Relaxed structures: Nb4Co5Sb5

One point defect at a time was put into Nb4Co5Sb5: Sb-on-Co antisite (7-fold site); Co-on-Sb antisite (9-fold site). The perfect cell has 28 atoms. Its lattice was held, and the atoms relaxed.

Nb4Co5Sb5 (I-4), relaxed in r2SCAN:
{"group": "I-4", "cell": {"a": 9.274, "c": 5.919}, "sites": [["Co", "2a", 0, 0, 0], ["Co", "8g", 0.1075, 0.2869, 0.5224], ["Nb", "8g", 0.0963, 0.801, 0.7447], ["Sb", "2d", 0, 0.5, 0.75], ["Sb", "8g", 0.0913, 0.782, 0.2439]]}

Nb4Co5Sb5 (I-4), relaxed in r2SCAN+rVV10:
{"group": "I-4", "cell": {"a": 9.246, "c": 5.901}, "sites": [["Co", "2a", 0, 0, 0], ["Co", "8g", 0.1074, 0.287, 0.5223], ["Nb", "8g", 0.0962, 0.8012, 0.7449], ["Sb", "2d", 0, 0.5, 0.75], ["Sb", "8g", 0.0912, 0.7814, 0.244]]}

A neutral Sb-on-Co antisite (7-fold site) in Nb4Co5Sb5 (I-4), 28-atom cell, spin-polarized, relaxed in r2SCAN:
28
Lattice="4.637 -4.637 2.9596 4.637 4.637 -2.9596 0 9.274 5.9191" pbc="T T T"
Nb 5.662 2.79 -1.404
Co 3.739 1.862 -0.058
Co 7.436 3.731 0.081
Nb 2.799 3.935 1.442
Sb 7.499 -0.851 1.53
Sb 4.684 0.033 1.503
Sb 1.855 0.992 1.492
Nb 6.555 5.649 1.514
Sb 3.827 6.686 1.538
Sb 5.555 2.85 1.573
Nb 8.256 1.906 1.681
Co 1.09 2.766 2.938
Co 4.722 4.743 3.06
Co 2.735 8.303 3.134
Sb 4.723 9.283 4.28
Nb 5.649 2.725 4.437
Sb 2.75 3.833 4.447
Sb 6.706 5.491 4.471
Nb 3.818 6.511 4.509
Sb 0.94 7.257 4.505
Nb 7.498 8.334 4.476
Nb 1.939 10.172 4.468
Sb 4.685 0.028 4.649
Co 3.705 2.023 5.878
Co 5.664 7.365 5.897
Co 0.121 9.207 5.933
Co 2.058 5.642 6.086
Sb 3.829 6.468 7.544

A neutral Sb-on-Co antisite (7-fold site) in Nb4Co5Sb5 (I-4), 28-atom cell, spin-polarized, relaxed in PBEsol:
28
Lattice="4.609 -4.609 2.9415 4.609 4.609 -2.9415 0 9.2179 5.883" pbc="T T T"
Nb 5.631 2.773 -1.395
Co 3.718 1.855 -0.06
Co 7.391 3.708 0.085
Nb 2.784 3.913 1.431
Sb 7.455 -0.849 1.519
Sb 4.67 0.04 1.506
Sb 1.845 0.99 1.482
Nb 6.513 5.615 1.504
Sb 3.81 6.653 1.529
Sb 5.513 2.838 1.558
Nb 8.196 1.896 1.67
Co 1.074 2.751 2.922
Co 4.691 4.716 3.039
Co 2.716 8.249 3.113
Sb 4.695 9.226 4.252
Nb 5.623 2.705 4.401
Sb 2.732 3.812 4.415
Sb 6.672 5.453 4.443
Nb 1.925 10.109 4.443
Nb 3.798 6.473 4.484
Sb 0.928 7.203 4.475
Nb 7.451 8.283 4.45
Sb 4.653 0.025 4.624
Co 3.682 2.007 5.839
Co 5.633 7.321 5.863
Co 0.118 9.148 5.905
Co 2.047 5.607 6.044
Sb 3.81 6.43 7.505

A neutral Sb-on-Co antisite (7-fold site) in Nb4Co5Sb5 (I-4), 28-atom cell, spin-polarized, relaxed in r2SCAN+rVV10:
28
Lattice="4.6229 -4.6229 2.9504 4.6229 4.6229 -2.9504 0 9.2458 5.9008" pbc="T T T"
Nb 5.645 2.783 -1.4
Co 3.729 1.857 -0.056
Co 7.414 3.72 0.08
Nb 2.794 3.931 1.435
Sb 7.473 -0.849 1.526
Sb 4.671 0.033 1.5
Sb 1.851 0.992 1.488
Nb 6.534 5.63 1.509
Sb 3.82 6.675 1.535
Sb 5.537 2.838 1.567
Nb 8.23 1.896 1.68
Co 1.084 2.761 2.93
Co 4.708 4.727 3.048
Co 2.727 8.278 3.125
Sb 4.708 9.255 4.265
Nb 5.636 2.712 4.42
Sb 2.741 3.821 4.432
Sb 6.69 5.472 4.457
Nb 3.807 6.491 4.496
Sb 0.935 7.229 4.49
Nb 7.474 8.309 4.463
Nb 1.931 10.14 4.455
Sb 4.67 0.027 4.633
Co 3.694 2.014 5.86
Co 5.646 7.343 5.88
Co 0.119 9.179 5.917
Co 2.051 5.623 6.065
Sb 3.817 6.45 7.523

A neutral Co-on-Sb antisite (9-fold site) in Nb4Co5Sb5 (I-4), 28-atom cell, spin-polarized, relaxed in r2SCAN:
28
Lattice="4.637 -4.637 2.9596 4.637 4.637 -2.9596 0 9.274 5.9191" pbc="T T T"
Nb 5.507 2.848 -1.459
Co 3.534 1.912 0.014
Co 7.313 3.763 0.032
Nb 6.504 5.544 1.44
Sb 7.23 -0.877 1.464
Co 1.892 0.85 1.484
Nb 8.443 1.801 1.471
Sb 5.526 2.632 1.5
Nb 2.819 3.772 1.458
Sb 3.816 6.671 1.498
Co 1.082 2.597 2.76
Co 4.661 4.648 2.961
Co 6.645 0.998 3.074
Co 2.664 8.268 3.092
Sb 4.657 -0.003 4.427
Sb 2.651 3.791 4.406
Sb 6.671 5.485 4.417
Nb 7.408 8.367 4.407
Nb 5.554 2.791 4.464
Nb 3.747 6.484 4.462
Sb 0.842 7.239 4.473
Sb 4.616 9.292 4.476
Nb 1.798 10.143 4.451
Co 3.655 1.97 5.782
Co 5.624 7.29 5.799
Co 9.261 9.257 5.918
Co 1.961 5.634 6.054
Sb 3.759 6.67 7.42

A neutral Co-on-Sb antisite (9-fold site) in Nb4Co5Sb5 (I-4), 28-atom cell, spin-polarized, relaxed in PBEsol (doubtful):
28
Lattice="4.609 -4.609 2.9415 4.609 4.609 -2.9415 0 9.2179 5.883" pbc="T T T"
Nb 5.494 2.869 -1.441
Co 3.516 1.896 0.018
Co 7.25 3.699 0.079
Co 1.875 0.834 1.418
Nb 6.478 5.493 1.44
Sb 7.193 -0.871 1.459
Nb 8.359 1.812 1.455
Sb 5.471 2.595 1.502
Nb 2.817 3.743 1.455
Sb 3.811 6.634 1.487
Co 1.092 2.541 2.716
Co 4.627 4.613 2.949
Co 6.609 0.996 3.057
Co 2.656 8.22 3.078
Sb 4.637 -0.004 4.373
Nb 5.526 2.777 4.441
Sb 2.613 3.766 4.377
Sb 6.635 5.452 4.397
Nb 3.724 6.447 4.435
Nb 7.364 8.324 4.382
Sb 4.592 9.248 4.448
Nb 1.791 10.086 4.437
Sb 0.829 7.2 4.45
Co 3.632 1.953 5.745
Co 5.594 7.254 5.767
Co 9.182 9.22 5.875
Co 1.942 5.61 6.016
Sb 3.743 6.644 7.371

A neutral Co-on-Sb antisite (9-fold site) in Nb4Co5Sb5 (I-4), 28-atom cell, spin-polarized, relaxed in r2SCAN+rVV10:
28
Lattice="4.6229 -4.6229 2.9504 4.6229 4.6229 -2.9504 0 9.2458 5.9008" pbc="T T T"
Nb 5.487 2.84 -1.454
Co 3.521 1.901 0.019
Co 7.293 3.753 0.03
Nb 6.483 5.525 1.435
Sb 7.203 -0.875 1.462
Co 1.891 0.846 1.479
Nb 8.416 1.796 1.465
Sb 5.509 2.619 1.494
Nb 2.813 3.763 1.455
Sb 3.806 6.659 1.492
Co 1.078 2.591 2.751
Co 4.647 4.634 2.952
Co 6.624 0.995 3.064
Co 2.658 8.244 3.082
Sb 4.643 -0.003 4.413
Nb 5.536 2.785 4.449
Sb 2.636 3.78 4.393
Sb 6.656 5.468 4.404
Nb 3.737 6.462 4.447
Nb 7.388 8.343 4.395
Nb 1.791 10.11 4.438
Sb 0.839 7.211 4.458
Sb 4.602 9.264 4.464
Co 3.645 1.962 5.764
Co 5.607 7.268 5.782
Co 9.231 9.229 5.9
Co 1.952 5.615 6.035
Sb 3.748 6.655 7.395
